ErMn4C4 (P42/nmc)

The starting structure is that of TbCo4B4 (P42/nmc), with Tb replaced by Er, Co replaced by Mn, and B replaced by C.

Method
VASP relaxed the atoms and the lattice in PBE, with PBE PAW potentials (C, Mn_pv, Er_3), a 520 eV cutoff, Gaussian smearing of 0.1 eV and 6×6×4 k-points along the computed cell's own vectors. The spins are collinear and spin–orbit coupling is left out, so no moment has an orbital part. An atom's moment is the part within a sphere round it, so the atoms' moments needn't add up to the cell's. In a test, a search of spin orders like the one below ended with antiparallel spins for three in four known antiferromagnets, and with parallel ones for seven in eight ferromagnets.

Computing times, on virtual CPUs of a shared server
Method | k-points | Work | Runs | Total CPU time
PBE (VASP) | 6×6×4 | 1 cell of 18 atoms, relaxed | 7 | 2.5 h
A total includes any relaxation, mostly from another method's geometry, and further runs for band edges, spin states, other properties or references, whose cells and meshes can differ.

The 4f electrons of Er are frozen in the core, as in Er³⁺, so no computed moment includes theirs. By Hund's rules the free ion has 9 μB, from spin and orbit together, and a crystal's field can lower that. The PBE formation energy is against the pure elements, each relaxed by the same method, and has no fitted corrections. In a test on known compounds, such values lay typically 0.05 eV per atom from measured enthalpies, and over 0.18 in one case of ten.

Structure
The crystal is tetragonal (P42/nmc). Its 18-atom cell in POSCAR format:
ErMn4C4
1.0
4.871 0 0
0 4.871 0
0 0 6.9858
C Mn Er
8 8 2
Direct
0.8426 0.5 0.1445
0.1574 0.5 0.1445
0 0.3426 0.6445
0 0.6574 0.6445
0.6574 0 0.3555
0.3426 0 0.3555
0.5 0.1574 0.8555
0.5 0.8426 0.8555
0.2564 0.5 0.8614
0.7436 0.5 0.8614
0 0.7564 0.3614
0 0.2436 0.3614
0.2436 0 0.6386
0.7564 0 0.6386
0.5 0.7436 0.1386
0.5 0.2564 0.1386
0 0 0
0.5 0.5 0.5

Spin moments in μB, without the 4f electrons of Er, in the same order of atoms:
PBE: −0.01 −0.01 0.01 0.01 0.01 0.01 −0.01 −0.01 0.44 0.44 −0.44 −0.44 −0.44 −0.44 0.44 0.44 −0.01 0.01

Results
Net spin moment of the 18-atom cell, without the 4f electrons of Er: PBE gives 0.00 μB
Formation energy: PBE gives 0.073 eV/atom
Volume: PBE gives 9.21 Å³ per atom

In PBE the state given has antiparallel spins that cancel, and no gap or one of under 0.1 eV. Its spins started with sizes of 4 μB on Mn. The crystal was first relaxed from a start with parallel spins, and two other patterns of signs were then tried at that geometry. The lower lay 2 meV per atom of Mn below the first state, so it was relaxed in its turn and is the one given. The first had parallel spins, with a net moment of 1.41 μB for this cell. So small a difference leaves the true order open. The relaxation kept the symmetry of the atoms and their starting spins. Any distortions of under 0.02 Å were then averaged out.

As the formation energy is positive, the crystal is unstable against its elements in this method.